Crystal record: Ga4SeTe5 (Imm2)

Ga4SeTe5 was modelled from Sb4SeTe5 (Imm2; itself made from Sb2Te3 by substitution) by replacing Sb by Ga.

How was it computed?
The geometry is from PBEsol (VASP, 450 eV cutoff) under symmetry constraints. Values from the machine-learned potential SevenNet-l3i5 and r2SCAN (VASP) follow a separate relaxation.

Computing times, on virtual CPUs of a shared Intel Xeon server
Method | k-points | One run
PBEsol (VASP) | 7×7×7 | 4.2 min on 2 CPUs
r2SCAN (VASP) | 7×7×7 | 2.6 min on 8 CPUs
MN12-L (VASP) | 7×7×7 | 18 min on 12 CPUs
SevenNet-l3i5 | n/a | under 1 s on 1 CPU
One run is the wall time to compute the 10-atom cell from scratch, at fixed geometry with those k-points, plus any analysis of its bands, orbitals and charges, which differs between methods.

A machine-learned potential finds that this structure, once disturbed, distorts and gains at least 19 meV per atom. The density of states is a broadened average over interpolated bands, and can be 20% or more from the value at the Fermi level itself.

Where are the atoms?
{"space_group": "Imm2 (No. 44)", "abc_angstrom": [4.043, 5.936, 20.901], "angles": [90, 90, 90], "sites": [["Se", "2a", 0, 0, 0.6986], ["Ga", "2b", 0, 0.5, 0.1095], ["Ga", "2b", 0.5, 0, 0.4013], ["Ga", "2b", 0, 0.5, 0.2874], ["Ga", "2b", 0.5, 0, 0.2054], ["Te", "2a", 0, 0, 0.8844], ["Te", "2a", 0, 0, 0.1126], ["Te", "2a", 0, 0, 0.3007], ["Te", "2a", 0, 0, 0.5016], ["Te", "2b", 0, 0.5, 0.4985]]}

What does the calculation predict?
Property | PBEsol | SevenNet-l3i5 | r2SCAN
Formation energy (eV/atom) | −0.168 | −0.176 | −0.154
Volume per atom (Å³) | 25.08 | 26.74 | 25.88
Density of states at E_F (states/eV per atom) | 0.45 | n/a | 0.44

It has no band gap in PBEsol, and the states at the Fermi level are mainly Te p and Ga s.

What is known of its stability?
At 0 K, SevenNet-l3i5 finds it unstable, with imaginary vibration at the zone centre (down to 99i cm⁻¹).